Relaxed structures: Ba3Zr2O6

One point defect at a time was put into Ba3Zr2O6: Ba vacancy (8-fold site); O interstitial. The perfect cell has 33 atoms. Its lattice was held, and the atoms relaxed.

Ba3Zr2O6 (I4/mmm), relaxed in r2SCAN (VASP):
{"group": "I4/mmm", "cell": {"a": 4.204, "c": 21.772}, "sites": [["Ba", "2a", 0, 0, 0], ["Ba", "4e", 0, 0, 0.185], ["O", "4e", 0, 0, 0.3066], ["O", "8g", 0, 0.5, 0.0951], ["Zr", "4e", 0, 0, 0.4023]]}

Ba3Zr2O6 (I4/mmm), relaxed in PBEsol (VASP):
{"group": "I4/mmm", "cell": {"a": 4.184, "c": 21.408}, "sites": [["Ba", "2a", 0, 0, 0], ["Ba", "4e", 0, 0, 0.1842], ["O", "4e", 0, 0, 0.306], ["O", "8g", 0, 0.5, 0.0941], ["Zr", "4e", 0, 0, 0.4027]]}

A neutral Ba vacancy (8-fold site) in Ba3Zr2O6 (I4/mmm), 33-atom cell, relaxed in r2SCAN (VASP):
{"group": "Fmmm", "cell": {"a": 5.945, "b": 17.835, "c": 21.772}, "sites": [["Ba", "8h", 0, 0.1675, 0.5], ["Ba", "8i", 0, 0, 0.1827], ["Ba", "16m", 0, 0.1693, 0.3154], ["O", "8i", 0, 0, 0.3064], ["O", "16j", 0.25, 0.25, 0.0936], ["O", "16m", 0, 0.17, 0.1921], ["O", "32p", 0.243, 0.0852, 0.4018], ["Zr", "8i", 0, 0, 0.3992], ["Zr", "16m", 0, 0.1644, 0.0976]]}

A neutral Ba vacancy (8-fold site) in Ba3Zr2O6 (I4/mmm), 33-atom cell, relaxed in PBEsol (VASP):
{"group": "Fmmm", "cell": {"a": 5.917, "b": 17.751, "c": 21.408}, "sites": [["Ba", "8h", 0, 0.1673, 0.5], ["Ba", "8i", 0, 0, 0.1816], ["Ba", "16m", 0, 0.1695, 0.3161], ["O", "8i", 0, 0, 0.3057], ["O", "16j", 0.25, 0.25, 0.0925], ["O", "16m", 0, 0.1706, 0.1925], ["O", "32p", 0.2433, 0.0852, 0.4029], ["Zr", "8i", 0, 0, 0.3995], ["Zr", "16m", 0, 0.1646, 0.097]]}

A neutral O interstitial in Ba3Zr2O6 (I4/mmm), 33-atom cell, relaxed in r2SCAN (VASP):
{"group": "F222", "cell": {"a": 5.945, "b": 17.835, "c": 21.772}, "sites": [["Ba", "4d", 0.25, 0.25, 0.75], ["Ba", "8h", 0.25, 0.25, 0.5652], ["Ba", "8i", 0.25, 0.0833, 0.25], ["Ba", "16k", 0.2383, 0.0816, 0.0604], ["O", "4a", 0, 0, 0], ["O", "8g", 0, 0, 0.1545], ["O", "8g", 0, 0, 0.3411], ["O", "8h", 0.25, 0.25, 0.0586], ["O", "16k", 0, 0.1667, 0.1583], ["O", "16k", 0.0017, 0.1693, 0.3344], ["O", "16k", 0.2038, 0.1001, 0.5624], ["Zr", "8h", 0.25, 0.25, 0.1512], ["Zr", "16k", 0.2441, 0.0844, 0.6514]]}

A neutral O interstitial in Ba3Zr2O6 (I4/mmm), 33-atom cell, relaxed in PBEsol (VASP):
{"group": "F222", "cell": {"a": 5.917, "b": 17.751, "c": 21.408}, "sites": [["Ba", "4c", 0.25, 0.25, 0.25], ["Ba", "8h", 0.25, 0.25, 0.0657], ["Ba", "8i", 0.25, 0.0833, 0.75], ["Ba", "16k", 0.2387, 0.0819, 0.5609], ["O", "4b", 0, 0, 0.5], ["O", "8g", 0, 0, 0.1598], ["O", "8g", 0, 0, 0.3444], ["O", "8h", 0.25, 0.25, 0.5579], ["O", "16k", 0, 0.1666, 0.3409], ["O", "16k", 0.0016, 0.1692, 0.8336], ["O", "16k", 0.2018, 0.1007, 0.0616], ["Zr", "8h", 0.25, 0.25, 0.6518], ["Zr", "16k", 0.2441, 0.0844, 0.1518]]}
